Relaxed structures from a DFT study of Sn on Ti's site in TiO2 (I41/amd)

They can include metastable forms and reference structures, such as a clean host or a free molecule. Learned potentials proposed many of the starting structures, and made any amorphous part.

A periodic cell (O48SnTi23), relaxed in r2SCAN:
72
Lattice="0 0 9.58 -7.5551 7.5551 0 -9.4438 -1.8888 4.79" pbc="T T T"
Ti -3.794 2.838 1.197
Ti -7.55 6.595 1.2
O -5.67 2.837 1.607
O -9.444 6.608 1.606
O -3.799 2.833 3.209
O -7.559 2.852 3.175
O -11.334 6.618 3.186
O -7.551 6.638 3.182
Ti -9.453 2.863 3.54
Ti -5.661 -0.946 3.595
Ti -5.677 2.833 3.6
Ti -9.444 6.617 3.586
O -9.44 0.946 3.931
O -5.688 0.942 4.004
O -1.916 0.949 4.008
O -13.216 4.721 3.999
O -9.441 4.742 3.975
O -5.678 4.725 4.001
O -9.444 -1.007 5.533
O -9.448 2.894 5.534
O -5.659 -0.949 5.578
O -13.236 2.837 5.578
O -5.664 2.833 5.579
O -9.443 6.615 5.576
Sn -9.443 0.943 5.986
Ti -5.65 0.939 5.989
Ti -1.894 0.941 5.99
Ti -13.22 4.721 5.987
Ti -9.448 4.737 5.987
Ti -5.672 4.716 5.988
O -11.393 0.947 6.442
O -7.493 0.941 6.441
O -3.773 0.948 6.399
O -15.106 4.714 6.399
O -11.335 4.741 6.398
O -7.554 4.737 6.395
O -9.443 0.939 8.044
O -5.646 0.94 7.998
O -1.885 0.919 7.966
O -13.22 4.714 7.976
O -9.445 4.685 7.97
O -5.663 4.701 7.975
Ti -11.369 0.946 8.432
Ti -7.529 0.939 8.436
Ti -3.772 0.942 8.391
Ti -15.106 4.717 8.382
Ti -11.334 4.725 8.382
Ti -7.555 4.711 8.373
O -7.516 -0.954 8.801
O -11.354 2.841 8.8
O -7.522 2.83 8.797
O -3.744 2.835 8.796
O -11.31 6.607 8.789
O -7.549 6.59 8.764
O -11.345 0.948 10.395
O -7.557 0.94 10.396
O -3.793 0.943 10.37
O -15.11 4.714 10.374
O -11.344 4.73 10.374
O -7.563 4.719 10.365
Ti -7.533 -0.964 10.779
Ti -7.55 2.838 10.777
Ti -11.351 2.851 10.775
Ti -11.326 6.616 10.778
O -9.439 -0.948 11.16
O -5.658 -0.94 11.182
O -13.229 2.841 11.181
O -9.448 2.849 11.161
O -7.545 -0.978 12.756
O -11.342 2.855 12.754
Ti -9.439 -0.981 13.12
Ti -13.227 2.835 13.174

A periodic cell (O48SnTi23, charge +2), relaxed in r2SCAN:
72
Lattice="0 0 9.58 -7.5551 7.5551 0 -9.4438 -1.8888 4.79" pbc="T T T"
Ti -3.885 2.824 1.177
Ti -7.451 6.529 1.254
O -5.719 2.875 1.615
O -9.373 6.833 1.579
O -11.293 6.622 3.142
O -7.598 2.794 3.161
O -3.852 2.824 3.23
O -7.515 6.624 3.209
Ti -9.469 2.971 3.519
Ti -5.612 -0.995 3.557
Ti -5.747 2.796 3.622
Ti -9.405 6.693 3.563
O -5.681 0.903 3.975
O -9.57 0.955 3.97
O -1.866 0.986 4.022
O -13.239 4.7 3.984
O -5.687 4.683 4.041
O -9.437 4.793 3.952
O -5.522 -1.015 5.541
O -9.297 2.972 5.516
O -13.162 2.799 5.564
O -5.882 2.761 5.604
O -9.473 6.66 5.569
O -8.744 -0.78 5.734
Ti -5.59 0.836 5.927
Ti -1.883 0.971 6.012
Sn -9.604 1.105 5.988
Ti -5.704 4.648 6.007
Ti -13.171 4.669 5.986
Ti -9.436 4.827 6.007
O -7.712 0.242 6.263
O -3.81 0.975 6.352
O -15.042 4.579 6.431
O -11.297 4.659 6.409
O -7.558 4.848 6.446
O -11.475 0.81 6.458
O -5.83 0.958 7.831
O -1.937 0.952 7.968
O -9.46 1.068 8.007
O -13.2 4.74 7.986
O -9.437 4.794 7.993
O -5.692 4.752 8.008
Ti -3.821 0.953 8.357
Ti -15.059 4.669 8.415
Ti -11.325 4.743 8.398
Ti -7.563 4.762 8.407
Ti -7.635 0.888 8.497
Ti -11.47 0.969 8.455
O -7.562 -0.983 8.822
O -3.851 2.825 8.772
O -11.386 2.856 8.804
O -7.562 2.878 8.794
O -11.363 6.636 8.758
O -7.568 6.773 8.933
O -3.907 0.948 10.321
O -7.568 0.933 10.367
O -11.353 0.961 10.404
O -15.076 4.683 10.4
O -11.279 4.757 10.379
O -7.594 4.751 10.414
Ti -7.464 -1.038 10.777
Ti -7.582 2.821 10.755
Ti -11.37 2.871 10.777
Ti -11.26 6.649 10.758
O -5.629 -0.972 11.154
O -9.432 -0.936 11.188
O -13.256 2.775 11.176
O -9.463 2.858 11.151
O -7.518 -0.94 12.735
O -11.356 2.882 12.751
Ti -9.386 -0.867 13.056
Ti -13.242 2.826 13.157

A periodic cell (O48SnTi23, charge +2), relaxed in r2SCAN:
72
Lattice="0 0 9.58 -7.5551 7.5551 0 -9.4438 -1.8888 4.79" pbc="T T T"
Ti -4.003 2.891 0.971
Ti -7.568 6.583 1.224
O -9.454 6.589 1.63
O -5.71 2.835 1.696
O -3.272 2.643 2.817
O -7.649 2.827 3.25
O -7.556 6.56 3.199
O -11.318 6.663 3.19
Ti -5.641 -0.894 3.579
Ti -9.594 2.853 3.581
Ti -5.918 2.855 3.626
Ti -9.444 6.594 3.611
O -9.51 0.943 3.968
O -5.553 1.011 3.975
O -9.477 4.712 4.019
O -5.607 4.704 3.969
O -13.224 4.775 3.974
O -1.773 0.926 4.072
O -13.393 2.88 5.524
O -9.564 -0.996 5.579
O -5.655 -0.91 5.555
O -9.619 2.843 5.589
O -5.699 2.85 5.58
O -9.478 6.58 5.614
Sn -9.397 0.92 6.006
Ti -1.868 0.859 6.033
Ti -5.605 0.967 5.97
Ti -9.494 4.707 6.014
Ti -5.72 4.73 5.968
Ti -13.253 4.773 5.976
O -7.458 0.955 6.436
O -3.746 0.966 6.382
O -11.38 4.742 6.412
O -7.599 4.697 6.384
O -15.129 4.807 6.4
O -11.655 1.2 6.602
O -5.715 4.743 7.945
O -9.386 0.948 8.028
O -5.613 0.94 7.989
O -1.873 0.896 7.991
O -13.242 4.705 7.972
O -9.476 4.677 7.99
Ti -7.415 0.934 8.432
Ti -3.722 0.903 8.37
Ti -15.115 4.729 8.38
Ti -11.38 4.722 8.385
Ti -7.6 4.736 8.371
Ti -11.107 0.934 8.676
O -3.818 2.866 8.697
O -7.513 -0.941 8.804
O -7.525 2.838 8.821
O -11.325 6.601 8.782
O -7.538 6.601 8.791
O -11.367 2.836 8.858
O -3.768 0.972 10.316
O -7.564 0.949 10.393
O -15.145 4.719 10.364
O -7.566 4.715 10.378
O -11.371 4.758 10.395
O -11.284 0.944 10.502
Ti -7.649 2.84 10.748
Ti -7.528 -0.959 10.787
Ti -11.415 2.929 10.791
Ti -11.315 6.657 10.782
O -9.419 -0.975 11.199
O -5.654 -0.913 11.18
O -13.27 2.864 11.157
O -9.482 2.87 11.197
O -7.536 -0.894 12.782
O -11.412 2.879 12.77
Ti -9.414 -0.98 13.143
Ti -13.312 2.933 13.133

A periodic cell (O96SnTi47), relaxed in r2SCAN:
144
Lattice="0 -7.5551 9.58 0 7.5551 9.58 -11.3326 -7.5551 0" pbc="T T T"
O -3.781 -2.831 0.791
Ti -7.53 -4.724 1.198
O -5.651 -4.72 1.614
O -1.893 -0.957 1.609
O -7.533 -4.722 3.205
O -3.768 -4.722 3.188
O -3.78 -0.941 3.187
O -0.001 -0.929 3.185
Ti -9.442 -8.495 3.591
Ti -5.653 -4.722 3.602
Ti -5.667 -0.943 3.595
Ti -1.892 -0.946 3.592
Ti -9.41 -4.719 3.651
O -9.422 -6.613 4.015
O -5.657 -6.611 4.002
O -5.657 -2.831 4.003
O -1.891 -2.834 3.994
O -1.909 0.938 4.015
O -9.443 -8.502 5.583
O -9.437 -4.719 5.613
O -5.67 -4.721 5.587
O -1.895 -4.725 5.577
O -1.893 -0.953 5.583
O -5.669 -0.944 5.584
O -1.901 2.83 5.614
Ti -9.431 -10.387 5.978
Ti -9.442 -6.62 5.998
Ti -5.67 -6.611 5.987
Ti -9.441 -2.818 5.997
Ti -5.669 -2.831 5.988
Ti -1.901 -2.839 5.979
Ti -5.665 0.944 5.988
Ti -1.894 0.929 5.997
O -7.555 -6.616 6.398
O -3.785 -6.605 6.391
O -7.554 -2.825 6.398
O -3.784 -2.836 6.391
O 0.001 -2.832 6.363
O -3.781 0.939 6.398
O -0.001 0.941 6.388
O -0.001 4.727 6.388
O -9.437 -10.371 7.958
O -9.441 -6.612 7.978
O -5.666 -6.609 7.977
O -1.897 -6.629 7.959
O -9.441 -2.833 7.978
O -5.665 -2.836 7.978
O -1.894 -2.816 7.961
O -5.67 0.947 7.978
O -1.894 0.944 7.978
O -1.893 4.722 7.978
Ti 0 -2.804 8.325
Ti -7.554 -10.389 8.382
Ti -7.553 -6.614 8.386
Ti -3.781 -6.609 8.382
Ti -7.552 -2.836 8.386
Ti -3.779 -2.829 8.384
Ti -7.556 0.941 8.383
Ti -3.783 0.948 8.386
Ti -0.001 0.95 8.37
Ti -0.001 4.716 8.37
O 0 -4.721 8.716
O -7.551 -8.5 8.789
O -3.781 -8.498 8.789
O -7.554 -4.724 8.79
O -3.765 -4.72 8.791
O -7.551 -0.948 8.789
O -3.781 -0.941 8.789
O 0.001 -0.929 8.768
O -3.779 2.836 8.789
O 0 2.833 8.778
O -0.001 6.596 8.767
O -0.002 -6.677 10.319
O -0.001 -2.767 10.321
O -7.541 -10.387 10.366
O -7.554 -6.612 10.371
O -3.795 -6.611 10.367
O -7.554 -2.836 10.371
O -3.794 -2.829 10.368
O -7.54 0.94 10.367
O -3.781 0.948 10.371
O -0.001 0.954 10.359
O -0.001 4.712 10.359
Ti -7.554 -8.503 10.777
Ti -3.779 -8.496 10.778
Ti -7.562 -4.725 10.776
Ti -3.803 -4.72 10.779
Sn -0.001 -4.722 10.781
Ti -7.553 -0.947 10.777
Ti -3.779 -0.942 10.777
Ti -0.001 -0.923 10.777
Ti -3.771 2.837 10.776
Ti 0 2.833 10.773
Ti 0.001 6.589 10.777
O -9.376 -12.276 11.236
O -9.441 -8.486 11.188
O -5.667 -8.499 11.188
O -9.448 -4.721 11.183
O -5.681 -4.722 11.195
O -1.957 -4.722 11.237
O -9.441 -0.957 11.187
O -5.667 -0.944 11.187
O -1.893 -0.93 11.188
O -1.886 2.834 11.183
O -7.554 -8.502 12.766
O -7.566 -4.722 12.768
O -3.8 -4.72 12.788
O 0.001 -4.722 12.844
O 0 -0.959 12.766
O -7.554 -0.942 12.766
O -3.78 -0.948 12.766
O -0.001 2.833 12.762
Ti -9.442 -8.497 13.172
Ti -9.449 -4.718 13.171
Ti -5.683 -4.72 13.184
Ti -1.926 -4.725 13.231
Ti -5.667 -0.943 13.174
Ti -1.892 -0.949 13.172
Ti -1.886 2.83 13.171
O -9.422 -10.381 13.595
O -9.441 -6.609 13.574
O -5.674 -6.61 13.583
O -9.441 -2.829 13.572
O -5.675 -2.83 13.582
O -1.908 -2.831 13.595
O -1.891 0.94 13.573
O -9.444 -8.491 15.163
O -9.442 -4.718 15.157
O -5.667 -4.721 15.168
O -5.668 -0.944 15.163
O -1.894 -0.942 15.163
Ti -9.433 -6.604 15.559
Ti -5.665 -2.831 15.568
Ti -1.893 -2.824 15.578
Ti -1.903 0.943 15.558
O -0.003 0.945 15.944
O -7.551 -6.605 15.971
O -7.549 -2.836 15.97
O -3.78 -2.825 15.978
O -9.441 -6.627 17.54
O -5.668 -2.835 17.557
Ti -0.004 0.914 17.905
Ti -3.782 -2.83 17.966
O -7.568 -4.723 18.369

A periodic cell (O96SnTi47, charge +2), relaxed in r2SCAN:
144
Lattice="0 -7.5551 9.58 0 7.5551 9.58 -11.3326 -7.5551 0" pbc="T T T"
O -3.795 -2.815 0.794
Ti -7.497 -4.713 1.169
O -5.643 -4.715 1.611
O -1.899 -0.962 1.617
O -7.495 -4.714 3.213
O -3.768 -4.716 3.183
O -3.766 -0.896 3.183
O 0.001 -0.939 3.186
Ti -9.442 -8.497 3.596
Ti -5.622 -4.715 3.613
Ti -1.888 -0.949 3.597
Ti -9.294 -4.723 3.662
O -9.409 -6.612 4.013
O -5.651 -6.615 3.989
O -5.644 -2.805 3.98
O -1.894 -2.831 3.993
O -1.797 0.931 4.086
O -9.445 -8.5 5.587
O -9.456 -4.72 5.606
O -5.681 -4.711 5.576
O -1.912 -4.726 5.572
O -1.913 -0.97 5.607
O -5.697 -0.91 5.561
O -1.824 2.832 5.727
Ti -9.444 -10.378 5.992
Ti -9.446 -6.623 6.002
Ti -5.688 -6.61 5.967
Ti -1.914 -2.854 5.976
Ti -9.459 -2.814 5.994
Ti -5.703 -2.81 5.954
Ti -5.659 0.956 6
Ti -1.882 0.859 6.06
O -3.796 -6.626 6.347
O -11.323 -6.653 6.422
O -7.563 -6.606 6.394
O -7.572 -2.823 6.386
O -3.807 -2.809 6.351
O -0.017 -2.835 6.376
O -3.772 0.969 6.403
O -0.004 4.756 6.411
O -1.909 -6.626 7.944
O -5.69 -2.787 7.943
O -9.455 -10.385 7.973
O -9.436 -6.596 7.991
O -5.676 -6.627 7.956
O -9.444 -2.846 7.985
O -1.918 -2.817 7.952
O -1.885 0.92 8.016
O -5.672 0.956 7.971
O -1.896 4.757 8.017
Ti -3.786 -6.661 8.323
Ti -3.814 -2.752 8.312
Ti -0.032 -2.809 8.322
Ti -7.574 -10.376 8.38
Ti -11.313 -6.623 8.397
Ti -7.548 -6.621 8.382
Ti -11.33 -2.831 8.385
Ti -7.566 -2.809 8.376
Ti -7.562 0.948 8.379
Ti -3.784 0.969 8.387
O -3.845 -4.707 8.666
O -0.029 -4.725 8.738
O -11.315 -8.511 8.798
O -7.567 -8.491 8.791
O -3.794 -8.504 8.77
O -7.539 -4.715 8.803
O -11.311 -0.942 8.788
O -7.575 -0.938 8.787
O -3.778 -0.914 8.765
O -3.774 2.845 8.789
O -0.011 2.83 8.787
O -0.122 -6.654 10.35
O -3.776 -6.591 10.291
O -3.911 -2.807 10.297
O -7.521 -10.375 10.367
O -7.566 -6.599 10.377
O -7.553 -2.829 10.375
O -0.122 -2.809 10.353
O -7.529 0.948 10.361
O -0.005 0.941 10.382
O -3.793 0.953 10.369
O -0.004 4.72 10.372
Ti -4.01 -4.688 10.529
Ti -7.647 -4.713 10.734
Sn -11.272 -12.291 10.783
Ti -7.555 -8.495 10.783
Ti -3.772 -8.475 10.773
Ti -7.56 -0.933 10.778
Ti -3.793 -0.923 10.77
Ti -0.012 -0.939 10.796
Ti -0.034 2.833 10.751
Ti -3.777 2.851 10.763
Ti -0.003 6.59 10.792
O -9.338 -12.276 11.243
O -9.449 -8.529 11.189
O -5.66 -8.467 11.181
O -9.47 -4.715 11.193
O -9.446 -0.912 11.187
O -5.675 -0.917 11.187
O -1.912 -0.942 11.19
O -1.898 2.837 11.176
O -5.707 -4.725 11.271
O -2.21 -4.485 11.376
O -3.262 -4.915 12.381
O -11.278 -12.274 12.815
O -7.549 -8.44 12.77
O -7.64 -4.715 12.817
O -7.554 -0.989 12.771
O -3.781 -0.956 12.758
O -0.011 -0.98 12.771
O -0.037 2.837 12.759
Ti -9.444 -8.497 13.173
Ti -5.654 -8.466 13.161
Ti -9.562 -4.715 13.214
Ti -5.91 -4.706 13.218
Ti -1.906 -0.951 13.168
Ti -5.667 -0.948 13.165
Ti -1.914 2.828 13.171
Ti -1.666 -4.723 13.473
O -9.405 -10.381 13.593
O -9.484 -6.607 13.579
O -5.549 -6.55 13.561
O -5.562 -2.866 13.558
O -9.478 -2.829 13.582
O -1.892 0.937 13.565
O -1.914 -2.837 13.658
O -5.701 -0.955 15.145
O -9.448 -8.492 15.165
O -9.471 -4.718 15.166
O -5.723 -4.71 15.174
O -1.9 -0.926 15.177
Ti -9.434 -6.613 15.565
Ti -5.671 -2.82 15.582
Ti -1.907 -2.753 15.638
Ti -1.905 0.956 15.552
O -7.556 -6.599 15.964
O -7.564 -2.831 15.967
O -3.784 -2.84 15.987
O -0.007 0.945 15.953
O -9.448 -6.603 17.55
O -5.679 -2.827 17.551
Ti -0.012 0.909 17.897
Ti -3.8 -2.831 17.976
O -7.562 -4.713 18.368

A periodic cell (O48SnTi23, charge +2), relaxed in HSE06:
72
Lattice="0 0 9.58 -7.5551 7.5551 0 -9.4438 -1.8888 4.79" pbc="T T T"
Ti -4.015 2.893 0.977
Ti -7.568 6.588 1.222
O -9.458 6.601 1.635
O -5.714 2.846 1.717
O -3.244 2.643 2.802
O -7.658 2.835 3.24
O -7.56 6.564 3.184
O -11.322 6.66 3.18
Ti -5.645 -0.897 3.581
Ti -9.605 2.862 3.576
Ti -5.956 2.858 3.643
Ti -9.447 6.594 3.603
O -9.496 0.942 3.966
O -5.589 1.011 3.994
O -9.485 4.716 4.025
O -5.636 4.7 3.985
O -13.221 4.771 3.985
O -1.774 0.923 4.082
O -5.658 -0.91 5.547
O -13.393 2.882 5.51
O -9.541 -0.995 5.563
O -9.592 2.852 5.572
O -5.713 2.852 5.58
O -9.482 6.584 5.6
Sn -9.355 0.924 5.994
Ti -1.87 0.858 6.026
Ti -5.594 0.966 5.972
Ti -9.491 4.713 6.015
Ti -5.719 4.736 5.974
Ti -13.255 4.773 5.979
O -3.747 0.96 6.397
O -11.381 4.74 6.419
O -7.599 4.708 6.399
O -15.129 4.797 6.412
O -7.434 0.951 6.465
O -11.674 1.185 6.598
O -5.71 4.75 7.938
O -9.382 0.945 8.019
O -5.605 0.931 7.989
O -1.873 0.896 7.975
O -13.242 4.708 7.963
O -9.472 4.686 7.977
Ti -7.392 0.928 8.447
Ti -3.714 0.897 8.379
Ti -15.118 4.728 8.381
Ti -11.377 4.724 8.379
Ti -7.598 4.738 8.373
Ti -11.095 0.932 8.666
O -3.824 2.862 8.724
O -7.513 -0.943 8.818
O -7.522 2.834 8.833
O -11.319 6.597 8.793
O -7.541 6.597 8.799
O -11.354 2.836 8.863
O -3.788 0.968 10.307
O -7.561 0.951 10.39
O -15.145 4.72 10.352
O -7.577 4.719 10.368
O -11.372 4.758 10.381
O -11.281 0.946 10.469
Ti -7.657 2.845 10.74
Ti -7.531 -0.96 10.788
Ti -11.417 2.934 10.782
Ti -11.321 6.654 10.785
O -9.423 -0.981 11.208
O -5.66 -0.922 11.194
O -13.267 2.867 11.17
O -9.481 2.873 11.205
O -7.538 -0.909 12.771
O -11.407 2.879 12.755
Ti -9.416 -0.988 13.134
Ti -13.311 2.932 13.137

A periodic cell (O48SnTi23), relaxed in HSE06:
72
Lattice="0 0 9.58 -7.5551 7.5551 0 -9.4438 -1.8888 4.79" pbc="T T T"
Ti -3.802 2.839 1.196
Ti -7.553 6.591 1.198
O -5.676 2.837 1.621
O -9.449 6.606 1.616
O -7.553 2.849 3.164
O -3.798 2.832 3.198
O -11.332 6.616 3.173
O -7.55 6.63 3.168
Ti -9.447 2.864 3.539
Ti -5.659 -0.948 3.595
Ti -5.674 2.831 3.603
Ti -9.442 6.615 3.585
O -9.441 0.941 3.93
O -5.681 0.94 4.016
O -1.912 0.945 4.019
O -13.215 4.718 4.009
O -9.441 4.742 3.986
O -5.675 4.722 4.011
O -9.445 -1.017 5.519
O -9.45 2.911 5.523
O -5.658 -0.946 5.567
O -13.24 2.84 5.566
O -5.662 2.838 5.57
O -9.445 6.621 5.564
Sn -9.445 0.946 5.986
Ti -5.648 0.941 5.989
Ti -1.895 0.944 5.988
Ti -13.223 4.724 5.986
Ti -9.45 4.745 5.987
Ti -5.672 4.72 5.987
O -3.773 0.949 6.411
O -15.108 4.712 6.409
O -11.34 4.744 6.409
O -7.555 4.739 6.408
O -11.41 0.95 6.456
O -7.484 0.944 6.455
O -9.438 0.94 8.044
O -5.638 0.939 7.987
O -1.883 0.92 7.954
O -13.217 4.714 7.964
O -9.442 4.69 7.958
O -5.66 4.702 7.963
Ti -11.369 0.942 8.436
Ti -7.519 0.938 8.438
Ti -3.77 0.94 8.392
Ti -15.105 4.715 8.381
Ti -11.332 4.724 8.382
Ti -7.552 4.71 8.376
O -7.518 -0.956 8.811
O -11.353 2.838 8.812
O -7.523 2.827 8.81
O -3.749 2.833 8.808
O -11.31 6.605 8.8
O -7.548 6.584 8.775
O -7.556 0.943 10.383
O -3.795 0.944 10.36
O -11.346 0.952 10.384
O -15.111 4.719 10.362
O -11.345 4.731 10.361
O -7.564 4.718 10.356
Ti -7.537 -0.962 10.778
Ti -7.553 2.839 10.779
Ti -11.355 2.853 10.776
Ti -11.33 6.616 10.777
O -9.441 -0.948 11.172
O -5.663 -0.941 11.194
O -13.231 2.843 11.193
O -9.453 2.848 11.173
O -7.542 -0.978 12.743
O -11.337 2.853 12.744
Ti -9.438 -0.988 13.116
Ti -13.224 2.833 13.173

A periodic cell (O48SnTi23, charge +1, net moment 1 μB), relaxed in HSE06:
72
Lattice="0 0 9.58 -7.5551 7.5551 0 -9.4438 -1.8888 4.79" pbc="T T T"
Ti -3.807 2.841 1.205
Ti -7.548 6.574 1.226
O -5.686 2.841 1.642
O -9.446 6.631 1.618
O -7.585 2.768 3.193
O -3.798 2.842 3.201
O -11.334 6.631 3.177
O -7.554 6.651 3.166
Ti -9.455 3.047 3.513
Ti -5.655 -0.945 3.604
Ti -5.669 2.819 3.616
Ti -9.452 6.698 3.583
O -9.444 0.945 3.801
O -5.661 0.939 4.027
O -1.916 0.97 4.032
O -13.215 4.721 4.008
O -5.704 4.715 4.01
O -9.434 4.8 3.973
O -9.433 -1.005 5.472
O -9.456 2.894 5.473
O -5.656 -0.95 5.574
O -13.244 2.839 5.573
O -5.642 2.831 5.579
O -9.456 6.622 5.575
Sn -9.445 0.944 5.994
Ti -5.639 0.935 5.997
Ti -1.891 0.957 6.005
Ti -13.221 4.721 5.989
Ti -5.665 4.714 5.99
Ti -9.451 4.757 6.017
O -11.397 0.948 6.442
O -7.492 0.947 6.442
O -3.759 0.943 6.429
O -15.108 4.717 6.414
O -11.336 4.736 6.412
O -7.553 4.711 6.409
O -9.443 0.94 8.036
O -5.644 0.927 7.99
O -1.859 0.997 7.982
O -13.22 4.715 7.971
O -9.444 4.669 7.955
O -5.663 4.689 7.967
Ti -7.522 0.908 8.438
Ti -11.372 0.979 8.438
Ti -3.779 0.957 8.404
Ti -7.546 4.634 8.371
Ti -15.1 4.7 8.387
Ti -11.342 4.744 8.388
O -7.518 -0.96 8.818
O -11.355 2.846 8.818
O -7.518 2.805 8.823
O -3.771 2.836 8.817
O -7.559 6.53 8.762
O -11.284 6.616 8.8
O -7.581 0.932 10.387
O -3.815 0.946 10.368
O -11.319 0.958 10.387
O -15.095 4.706 10.365
O -11.36 4.739 10.364
O -7.549 4.711 10.365
Ti -7.532 -0.968 10.778
Ti -7.553 2.82 10.794
Ti -11.353 2.855 10.777
Ti -11.333 6.618 10.781
O -9.437 -1.03 11.161
O -5.67 -0.951 11.207
O -13.219 2.848 11.208
O -9.451 2.929 11.161
O -7.563 -0.924 12.768
O -11.322 2.804 12.766
Ti -9.433 -1.161 13.092
Ti -13.233 2.833 13.182

A periodic cell (O48SnTi23, charge +2), relaxed in DD-RSH-CAM:
72
Lattice="0 0 9.58 -7.5551 7.5551 0 -9.4438 -1.8888 4.79" pbc="T T T"
Ti -4.015 2.887 0.986
Ti -7.57 6.588 1.221
O -9.459 6.612 1.645
O -5.71 2.851 1.738
O -3.227 2.65 2.792
O -7.673 2.841 3.232
O -7.562 6.577 3.172
O -11.329 6.666 3.171
Ti -5.653 -0.906 3.584
Ti -9.609 2.869 3.581
Ti -9.448 6.601 3.602
Ti -5.973 2.857 3.652
O -9.499 0.946 3.974
O -5.617 1.004 4.007
O -9.495 4.725 4.031
O -5.657 4.704 4
O -13.226 4.767 3.999
O -1.776 0.926 4.091
O -5.648 -0.918 5.541
O -13.382 2.877 5.504
O -9.515 -0.995 5.552
O -9.566 2.858 5.562
O -5.707 2.851 5.571
O -9.478 6.589 5.59
Sn -9.327 0.93 5.977
Ti -1.869 0.866 6.021
Ti -5.587 0.96 5.971
Ti -9.488 4.722 6.014
Ti -5.716 4.737 5.98
Ti -13.255 4.766 5.982
O -3.747 0.961 6.404
O -11.376 4.729 6.432
O -7.596 4.716 6.414
O -15.128 4.778 6.422
O -7.424 0.949 6.471
O -11.674 1.159 6.586
O -5.711 4.751 7.932
O -9.382 0.942 7.987
O -5.604 0.931 7.984
O -1.875 0.906 7.968
O -13.242 4.706 7.956
O -9.472 4.694 7.966
Ti -7.392 0.925 8.443
Ti -3.72 0.899 8.382
Ti -15.118 4.728 8.38
Ti -11.372 4.728 8.381
Ti -7.597 4.744 8.375
Ti -11.089 0.934 8.65
O -3.829 2.862 8.736
O -7.517 -0.941 8.827
O -7.528 2.834 8.846
O -11.314 6.599 8.804
O -7.552 6.602 8.809
O -11.341 2.839 8.872
O -3.804 0.962 10.298
O -15.136 4.717 10.341
O -7.555 0.952 10.376
O -7.584 4.717 10.358
O -11.375 4.753 10.373
O -11.281 0.948 10.453
Ti -7.656 2.849 10.746
Ti -7.532 -0.963 10.789
Ti -11.416 2.927 10.783
Ti -11.328 6.646 10.787
O -9.424 -0.98 11.214
O -5.662 -0.926 11.207
O -13.267 2.862 11.179
O -9.483 2.873 11.212
O -11.409 2.875 12.749
O -7.544 -0.92 12.756
Ti -9.422 -0.984 13.134
Ti -13.31 2.927 13.142

A periodic cell (O48SnTi23), relaxed in DD-RSH-CAM:
72
Lattice="0 0 9.58 -7.5551 7.5551 0 -9.4438 -1.8888 4.79" pbc="T T T"
Ti -3.797 2.837 1.198
Ti -7.551 6.591 1.197
O -5.672 2.836 1.63
O -9.447 6.606 1.624
O -7.558 2.849 3.155
O -3.802 2.833 3.191
O -11.336 6.618 3.164
O -7.553 6.628 3.158
Ti -9.45 2.866 3.541
Ti -5.662 -0.946 3.595
Ti -5.675 2.834 3.603
Ti -9.446 6.617 3.583
O -9.441 0.945 3.947
O -5.681 0.942 4.027
O -1.91 0.949 4.028
O -13.217 4.721 4.021
O -9.444 4.746 3.994
O -5.675 4.725 4.022
O -9.444 -1.016 5.514
O -9.449 2.905 5.514
O -5.659 -0.948 5.557
O -13.236 2.837 5.558
O -5.662 2.836 5.561
O -9.445 6.617 5.553
Sn -9.444 0.944 5.988
Ti -5.647 0.94 5.991
Ti -1.894 0.94 5.989
Ti -13.22 4.721 5.988
Ti -9.447 4.741 5.986
Ti -5.668 4.719 5.988
O -3.771 0.947 6.42
O -15.106 4.713 6.418
O -11.336 4.739 6.418
O -7.552 4.735 6.414
O -11.404 0.948 6.462
O -7.483 0.944 6.46
O -1.884 0.922 7.946
O -9.445 4.696 7.947
O -9.441 0.941 8.029
O -5.64 0.939 7.979
O -13.22 4.717 7.955
O -5.662 4.705 7.954
Ti -11.37 0.945 8.432
Ti -7.523 0.94 8.433
Ti -3.772 0.941 8.392
Ti -15.107 4.718 8.38
Ti -11.335 4.725 8.38
Ti -7.554 4.712 8.372
O -7.524 -0.953 8.82
O -11.352 2.84 8.821
O -7.528 2.829 8.818
O -3.755 2.834 8.818
O -11.314 6.606 8.811
O -7.549 6.585 8.783
O -7.56 4.716 10.344
O -11.347 0.948 10.371
O -7.55 0.941 10.37
O -3.791 0.941 10.351
O -15.109 4.717 10.352
O -11.343 4.728 10.351
Ti -7.536 -0.963 10.778
Ti -7.549 2.838 10.778
Ti -11.35 2.85 10.776
Ti -11.329 6.613 10.778
O -9.439 -0.953 11.186
O -5.661 -0.944 11.204
O -13.227 2.842 11.204
O -9.448 2.849 11.185
O -7.547 -0.973 12.735
O -11.34 2.852 12.735
Ti -9.44 -0.984 13.122
Ti -13.226 2.835 13.175
